Relaxed structures: Ga2Se3

A uniaxial stress strained Ga2Se3 along [010]. Positive strain is tensile. The atoms and the rest of the lattice relaxed, so that the only stress is the imposed one.

Ga2Se3 (Cc), relaxed in HSE06 (VASP):
{"group": "Cc", "cell": {"a": 6.736, "b": 11.853, "c": 6.699, "beta": 108.59}, "sites": [["Ga", "4a", 0.0319, 0.2513, 0.505], ["Ga", "4a", 0.4992, 0.4149, 0.5015], ["Se", "4a", 0.1338, 0.414, 0.3639], ["Se", "4a", 0.1451, 0.2558, 0.8911], ["Se", "4a", 0.1602, 0.0782, 0.3861]]}

Ga2Se3 (Cc), -0.5% uniaxial strain along [010], relaxed in HSE06 (VASP):
{"group": "Cc", "cell": {"a": 6.746, "b": 11.795, "c": 6.706, "beta": 108.74}, "sites": [["Ga", "4a", 0.0316, 0.2517, 0.5052], ["Ga", "4a", 0.4991, 0.4147, 0.5015], ["Se", "4a", 0.1339, 0.4147, 0.3637], ["Se", "4a", 0.1452, 0.2565, 0.8911], ["Se", "4a", 0.1603, 0.0782, 0.3861]]}

Ga2Se3 (Cc), -0.5% uniaxial strain along [010], relaxed in PBEsol (GPAW):
{"group": "Cc", "cell": {"a": 6.676, "b": 11.605, "c": 6.661, "beta": 109.04}, "sites": [["Ga", "4a", 0.0001, 0.0863, 0.0013], ["Ga", "4a", 0.0298, 0.2517, 0.5053], ["Se", "4a", 0.1276, 0.4188, 0.3564], ["Se", "4a", 0.1397, 0.2649, 0.8946], ["Se", "4a", 0.173, 0.0778, 0.3899]]}

Ga2Se3 (Cc), -0.5% uniaxial strain along [010], relaxed in r2SCAN (VASP):
{"group": "Cc", "cell": {"a": 6.731, "b": 11.748, "c": 6.699, "beta": 108.79}, "sites": [["Ga", "4a", 0.0313, 0.2521, 0.5052], ["Ga", "4a", 0.4992, 0.415, 0.5007], ["Se", "4a", 0.133, 0.4161, 0.3639], ["Se", "4a", 0.1443, 0.2577, 0.8916], ["Se", "4a", 0.1624, 0.0785, 0.3862]]}

Ga2Se3 (Cc), +0.5% uniaxial strain along [010], relaxed in HSE06 (VASP):
{"group": "Cc", "cell": {"a": 6.726, "b": 11.914, "c": 6.691, "beta": 108.45}, "sites": [["Ga", "4a", 0.0322, 0.2509, 0.5049], ["Ga", "4a", 0.4994, 0.4152, 0.5015], ["Se", "4a", 0.1338, 0.4133, 0.3641], ["Se", "4a", 0.1449, 0.2551, 0.8911], ["Se", "4a", 0.16, 0.0781, 0.386]]}

Ga2Se3 (Cc), +0.5% uniaxial strain along [010], relaxed in PBEsol (GPAW):
{"group": "Cc", "cell": {"a": 6.653, "b": 11.722, "c": 6.645, "beta": 108.72}, "sites": [["Ga", "4a", 0.0004, 0.0857, 0.0013], ["Ga", "4a", 0.0303, 0.251, 0.5049], ["Se", "4a", 0.1274, 0.4177, 0.3572], ["Se", "4a", 0.1392, 0.2633, 0.8945], ["Se", "4a", 0.1729, 0.0778, 0.3898]]}

Ga2Se3 (Cc), +0.5% uniaxial strain along [010], relaxed in r2SCAN (VASP):
{"group": "Cc", "cell": {"a": 6.71, "b": 11.866, "c": 6.682, "beta": 108.49}, "sites": [["Ga", "4a", 0.0317, 0.2515, 0.5048], ["Ga", "4a", 0.4996, 0.4154, 0.5008], ["Se", "4a", 0.1329, 0.4149, 0.3643], ["Se", "4a", 0.144, 0.2563, 0.8915], ["Se", "4a", 0.162, 0.0785, 0.3862]]}

Ga2Se3 (Cc), +1% uniaxial strain along [010], relaxed in HSE06 (VASP):
{"group": "Cc", "cell": {"a": 6.715, "b": 11.973, "c": 6.683, "beta": 108.3}, "sites": [["Ga", "4a", 0.0324, 0.2506, 0.5048], ["Ga", "4a", 0.4995, 0.4154, 0.5015], ["Se", "4a", 0.1337, 0.4126, 0.3643], ["Se", "4a", 0.1448, 0.2544, 0.8911], ["Se", "4a", 0.1598, 0.0781, 0.386]]}

Ga2Se3 (Cc), +1% uniaxial strain along [010], relaxed in PBEsol (GPAW):
{"group": "Cc", "cell": {"a": 6.642, "b": 11.78, "c": 6.636, "beta": 108.57}, "sites": [["Ga", "4a", 0.0006, 0.0854, 0.0013], ["Ga", "4a", 0.0306, 0.2507, 0.5047], ["Se", "4a", 0.1273, 0.4171, 0.3575], ["Se", "4a", 0.139, 0.2625, 0.8945], ["Se", "4a", 0.1728, 0.0778, 0.3897]]}

Ga2Se3 (Cc), +1% uniaxial strain along [010], relaxed in r2SCAN (VASP):
{"group": "Cc", "cell": {"a": 6.699, "b": 11.925, "c": 6.673, "beta": 108.33}, "sites": [["Ga", "4a", 0.0319, 0.2512, 0.5046], ["Ga", "4a", 0.4998, 0.4156, 0.5008], ["Se", "4a", 0.1328, 0.4143, 0.3646], ["Se", "4a", 0.1438, 0.2557, 0.8915], ["Se", "4a", 0.1619, 0.0785, 0.3862]]}

Ga2Se3 (Cc), +1% uniaxial strain along [010], other dimensions held, relaxed in HSE06 (VASP):
{"group": "Cc", "cell": {"a": 6.737, "b": 11.973, "c": 6.698, "beta": 108.6}, "sites": [["Ga", "4a", 0.0326, 0.2505, 0.5049], ["Ga", "4a", 0.4994, 0.4152, 0.5014], ["Se", "4a", 0.1339, 0.4122, 0.3641], ["Se", "4a", 0.1454, 0.2543, 0.891], ["Se", "4a", 0.159, 0.078, 0.3862]]}

Ga2Se3 (Cc), +1% uniaxial strain along [010], other dimensions held, relaxed in PBEsol (GPAW):
{"group": "Cc", "cell": {"a": 6.664, "b": 11.78, "c": 6.653, "beta": 108.88}, "sites": [["Ga", "4a", 0.0005, 0.0856, 0.0012], ["Ga", "4a", 0.0307, 0.2507, 0.5047], ["Se", "4a", 0.1275, 0.4167, 0.3574], ["Se", "4a", 0.1396, 0.2623, 0.8943], ["Se", "4a", 0.172, 0.0777, 0.39]]}

Ga2Se3 (Cc), +1% uniaxial strain along [010], other dimensions held, relaxed in r2SCAN (VASP):
{"group": "Cc", "cell": {"a": 6.719, "b": 11.925, "c": 6.69, "beta": 108.63}, "sites": [["Ga", "4a", 0.0321, 0.2511, 0.5047], ["Ga", "4a", 0.4997, 0.4154, 0.5007], ["Se", "4a", 0.1329, 0.4139, 0.3645], ["Se", "4a", 0.1443, 0.2556, 0.8914], ["Se", "4a", 0.1612, 0.0784, 0.3864]]}
